Relaxed structures: ZrZn2

In ZrZn2, every Zn atom was replaced by Mo or Cd. Each began in the structure of ZrZn2, and the atoms and the lattice relaxed within its symmetry.

ZrZn2 (Fd-3m), relaxed in LDA (CP2K):
{"group": "Fd-3m", "origin": 2, "cell": {"a": 7.208}, "sites": [["Zn", "16c", 0, 0, 0], ["Zr", "8b", 0.125, 0.125, 0.625]]}

ZrCd2 (Fd-3m), relaxed in PBEsol (VASP):
{"group": "Fd-3m", "origin": 2, "cell": {"a": 7.901}, "sites": [["Cd", "16c", 0, 0, 0], ["Zr", "8b", 0.125, 0.125, 0.625]]}

ZrCd2 (Fd-3m), relaxed in LDA (CP2K):
{"group": "Fd-3m", "origin": 2, "cell": {"a": 7.852}, "sites": [["Cd", "16c", 0, 0, 0], ["Zr", "8b", 0.125, 0.125, 0.625]]}

ZrCd2 (Fd-3m), held on the lattice of ZrZn2, relaxed in PBEsol (VASP):
{"group": "Fd-3m", "origin": 2, "cell": {"a": 7.285}, "sites": [["Cd", "16c", 0, 0, 0], ["Zr", "8b", 0.125, 0.125, 0.625]]}

ZrCd2 (Fd-3m), held on the lattice of ZrZn2, relaxed in LDA (CP2K):
{"group": "Fd-3m", "origin": 2, "cell": {"a": 7.208}, "sites": [["Cd", "16c", 0, 0, 0], ["Zr", "8b", 0.125, 0.125, 0.625]]}
